ZrRuPBr (Pmm2)

ZrRuPBr was built from ZrMoPI (Pmm2; itself made from TaS by substitution) by replacing I by Br, then replacing Mo by Ru.

Method
PBE: plane-wave DFT (VASP), gave the structure
PET-OMAD-S: machine-learned potential, relaxed for itself

Computing times, on virtual CPUs of a shared server
Method | k-points | One run
PBE (VASP) | 11×10×6 | 4 min on 1 CPU
PET-OMAD-S | n/a | under 1 s on 1 CPU
One run is the wall time to compute the 4-atom cell from scratch, at fixed geometry with those k-points, plus any analysis of its bands, orbitals and charges, which differs between methods.

A machine-learned potential finds that this structure, once disturbed, distorts and gains at least 60 meV per atom. The density of states is a broadened average over interpolated bands, and can be 20% or more from the value at the Fermi level itself. The orbitals' densities at the program's own Fermi level add up to more than the PBE density of states. Two such values in three are over 10% too low, and some by half. The formation energy's elemental references include the Br2 molecule and orthorhombic P. The Fermi velocity is from interpolated bands, which at times puts it 10 to 20% too low.

Structure
data_ZrRuPBr
_symmetry_space_group_name_H-M 'Pmm2'
_symmetry_Int_Tables_number 25
_cell_length_a 3.384
_cell_length_b 3.603
_cell_length_c 7.639
_cell_angle_alpha 90
_cell_angle_beta 90
_cell_angle_gamma 90
loop_
_atom_site_label
_atom_site_fract_x
_atom_site_fract_y
_atom_site_fract_z
P1 0.5 0.5 0.4968
Zr1 0.5 0 0.7397
Ru1 0 0 0.4783
Br1 0 0.5 0.9519

Properties
Property | Method and value
Formation energy (eV/atom) | PBE gives −0.681, PET-OMAD-S gives −0.684
Volume per atom (Å³) | PBE gives 23.29, PET-OMAD-S gives 21.41
Density of states at E_F (states/eV per atom) | PBE gives 0.31
Mean Fermi velocity (10⁵ m/s) | PBE gives 4.8

It has no band gap in PBE, and the states at the Fermi level are mainly Ru d.

Stability
At 0 K, PET-OMAD-S finds it unstable, with imaginary vibration at the zone centre (down to 50i cm⁻¹).